Relaxed structures: NbSe2

In NbSe2, a fraction x of the Se atoms was replaced by S. Every composition used one cell of 12 atoms with 8 of these sites, and the atoms and the lattice relaxed.

NbSe2 (R3m), relaxed in vdW-DF2 (VASP):
{"group": "R3m", "cell": {"a": 3.595, "c": 20.162}, "sites": [["Nb", "3a", 0, 0, 0.9991], ["Se", "3a", 0, 0, 0.2483], ["Se", "3a", 0, 0, 0.4169]]}

NbSe2 (R3m), relaxed in r2SCAN+D3(BJ)-ATM (our DFT code):
{"group": "R3m", "cell": {"a": 3.464, "c": 19.347}, "sites": [["Nb", "3a", 0, 0, 0.9991], ["Se", "3a", 0, 0, 0.2467], ["Se", "3a", 0, 0, 0.4185]]}

Nb4Se7S (R3m), relaxed in rVV10 (our DFT code):
{"group": "R3m", "cell": {"a": 6.991, "c": 19.164}, "sites": [["Nb", "3a", 0, 0, 0.4984], ["Nb", "9b", 0.0135, 0.5068, 0.4978], ["S", "3a", 0, 0, 0.7502], ["Se", "3a", 0, 0, 0.9243], ["Se", "9b", 0.0012, 0.5006, 0.7444], ["Se", "9b", 0.0014, 0.5007, 0.9192]]}

Nb4Se7S (R3m), relaxed in r2SCAN+D3(BJ)-ATM (our DFT code):
{"group": "R3m", "cell": {"a": 6.909, "c": 19.216}, "sites": [["Nb", "3a", 0, 0, 0.5016], ["Nb", "9b", 0.1742, 0.3483, 0.8353], ["S", "3a", 0, 0, 0.2486], ["Se", "3a", 0, 0, 0.0773], ["Se", "9b", 0.1674, 0.3347, 0.4161], ["Se", "9b", 0.1675, 0.3349, 0.587]]}

Nb4Se7S (R3m), relaxed in HSE06+D3(BJ) (our DFT code):
{"group": "R3m", "cell": {"a": 6.782, "c": 18.148}, "sites": [["Nb", "3a", 0, 0, 0.4985], ["Nb", "9b", 0.0181, 0.509, 0.4978], ["S", "3a", 0, 0, 0.7457], ["Se", "3a", 0, 0, 0.928], ["Se", "9b", 0.0018, 0.5009, 0.7423], ["Se", "9b", 0.002, 0.501, 0.9216]]}

NbSeS (Pm), relaxed in r2SCAN+D3(BJ) (our DFT code):
{"group": "Pm", "cell": {"a": 5.874, "b": 3.397, "c": 6.555, "beta": 106.05}, "sites": [["Nb", "1a", 0.007, 0, 0.9958], ["Nb", "1b", 0.4908, 0.5, 0.9988], ["S", "1a", 0.4088, 0, 0.2406], ["S", "1b", 0.7571, 0.5, 0.763], ["Se", "1a", 0.2509, 0, 0.7229], ["Se", "1b", 0.914, 0.5, 0.2648]]}

NbSeS (Pm), relaxed in rVV10 (our DFT code):
{"group": "Pm", "cell": {"a": 5.942, "b": 3.441, "c": 6.581, "beta": 105.51}, "sites": [["Nb", "1a", 0.4981, 0, 0.9991], ["Nb", "1b", 0.9991, 0.5, 0.9956], ["S", "1a", 0.7603, 0, 0.7581], ["S", "1b", 0.4038, 0.5, 0.2386], ["Se", "1a", 0.9144, 0, 0.2723], ["Se", "1b", 0.2529, 0.5, 0.7221]]}

NbSeS (Pm), relaxed in vdW-DF2 (VASP):
{"group": "Pm", "cell": {"a": 6.077, "b": 3.522, "c": 6.846, "beta": 104.93}, "sites": [["Nb", "1a", 0.4913, 0, 0.9986], ["Nb", "1b", 0.0061, 0.5, 0.996], ["S", "1a", 0.7644, 0, 0.7719], ["S", "1b", 0.4013, 0.5, 0.2304], ["Se", "1a", 0.9079, 0, 0.2604], ["Se", "1b", 0.2576, 0.5, 0.7285]]}

NbSeS (Pm), relaxed in r2SCAN+D3(BJ)-ATM (our DFT code):
{"group": "Pm", "cell": {"a": 5.883, "b": 3.402, "c": 6.62, "beta": 105.86}, "sites": [["Nb", "1a", 0.0072, 0, 0.9956], ["Nb", "1b", 0.4898, 0.5, 0.999], ["S", "1a", 0.408, 0, 0.238], ["S", "1b", 0.7586, 0.5, 0.7661], ["Se", "1a", 0.2523, 0, 0.7251], ["Se", "1b", 0.9127, 0.5, 0.2619]]}

NbSeS (Pm), relaxed in HSE06+D3(BJ) (our DFT code):
{"group": "Pm", "cell": {"a": 5.773, "b": 3.333, "c": 6.301, "beta": 106.75}, "sites": [["Nb", "1a", 0.0094, 0, 0.9951], ["Nb", "1b", 0.4888, 0.5, 0.9993], ["S", "1a", 0.4151, 0, 0.2541], ["S", "1b", 0.751, 0.5, 0.7527], ["Se", "1a", 0.2465, 0, 0.7113], ["Se", "1b", 0.9179, 0.5, 0.2734]]}

NbSeS (Pm), relaxed in LDA (SIESTA):
{"group": "Pm", "cell": {"a": 5.778, "b": 3.349, "c": 6.307, "beta": 105.61}, "sites": [["Nb", "1a", 0.9971, 0, 0.9949], ["Nb", "1b", 0.5001, 0.5, 0.9996], ["S", "1a", 0.405, 0, 0.246], ["S", "1b", 0.7587, 0.5, 0.7489], ["Se", "1a", 0.2507, 0, 0.7138], ["Se", "1b", 0.9171, 0.5, 0.2826]]}

Nb2SeS3 (Cm), relaxed in rVV10 (our DFT code):
{"group": "Cm", "cell": {"a": 11.82, "b": 6.809, "c": 7.318, "beta": 121.82}, "sites": [["Nb", "2a", 0.004, 0.5, 0.9982], ["Nb", "2a", 0.0043, 0, 0.9969], ["Nb", "4b", 0.2438, 0.2486, 0.9969], ["S", "2a", 0.2544, 0.5, 0.756], ["S", "2a", 0.4129, 0, 0.2412], ["S", "4b", 0.1654, 0.2498, 0.2534], ["S", "4b", 0.4982, 0.2486, 0.7424], ["Se", "2a", 0.2434, 0, 0.7199], ["Se", "2a", 0.4233, 0.5, 0.2739]]}

Nb2SeS3 (Cm), relaxed in r2SCAN+D3(BJ)-ATM (our DFT code):
{"group": "Cm", "cell": {"a": 11.696, "b": 6.739, "c": 7.337, "beta": 121.58}, "sites": [["Nb", "2a", 0.0016, 0.5, 0.9967], ["Nb", "2a", 0.0069, 0, 0.997], ["Nb", "4b", 0.2439, 0.2412, 0.9979], ["S", "2a", 0.2563, 0.5, 0.7649], ["S", "2a", 0.414, 0, 0.2406], ["S", "4b", 0.1639, 0.2518, 0.2479], ["S", "4b", 0.4993, 0.2472, 0.7473], ["Se", "2a", 0.2441, 0, 0.7227], ["Se", "2a", 0.4201, 0.5, 0.2635]]}

Nb2SeS3 (Cm), relaxed in HSE06+D3(BJ) (our DFT code):
{"group": "Cm", "cell": {"a": 11.492, "b": 6.61, "c": 7.048, "beta": 122.65}, "sites": [["Nb", "2a", 0.0031, 0.5, 0.9981], ["Nb", "2a", 0.0061, 0, 0.9958], ["Nb", "4b", 0.2429, 0.2423, 0.9973], ["S", "2a", 0.2516, 0.5, 0.7514], ["S", "2a", 0.4189, 0, 0.2537], ["S", "4b", 0.1691, 0.2514, 0.2617], ["S", "4b", 0.4941, 0.2467, 0.7339], ["Se", "2a", 0.2405, 0, 0.7121], ["Se", "2a", 0.4248, 0.5, 0.2748]]}

NbS2 (R3m), relaxed in vdW-DF2 (VASP):
{"group": "R3m", "cell": {"a": 3.443, "c": 18.968}, "sites": [["Nb", "3a", 0, 0, 0.0009], ["S", "3a", 0, 0, 0.5842], ["S", "3a", 0, 0, 0.7506]]}

NbS2 (R3m), relaxed in r2SCAN+D3(BJ)-ATM (our DFT code):
{"group": "R3m", "cell": {"a": 3.337, "c": 18.376}, "sites": [["Nb", "3a", 0, 0, 0.9991], ["S", "3a", 0, 0, 0.2481], ["S", "3a", 0, 0, 0.4171]]}
